Relaxed structures: MnCoNi

In MnCoNi, every Ni atom was replaced by Pd or Pt. Each began in the structure of MnCoNi, and the atoms and the lattice relaxed within its symmetry.

MnCoNi (I4mm), spin-polarized, relaxed in PBEsol (VASP):
{"group": "I4mm", "cell": {"a": 2.89, "c": 7.621}, "sites": [["Co", "2a", 0, 0, 0.6707], ["Mn", "2a", 0, 0, 0.332], ["Ni", "2a", 0, 0, 0.9973]]}

MnCoPd (I4mm), spin-polarized, relaxed in PBEsol (VASP):
{"group": "I4mm", "cell": {"a": 2.877, "c": 9.038}, "sites": [["Co", "2a", 0, 0, 0.6825], ["Mn", "2a", 0, 0, 0.3189], ["Pd", "2a", 0, 0, 0.9987]]}

MnCoPt (I4mm), held on the lattice of MnCoNi, spin-polarized, relaxed in PBEsol (VASP):
{"group": "I4mm", "cell": {"a": 2.89, "c": 7.621}, "sites": [["Co", "2a", 0, 0, 0.6822], ["Mn", "2a", 0, 0, 0.3173], ["Pt", "2a", 0, 0, 0.0005]]}
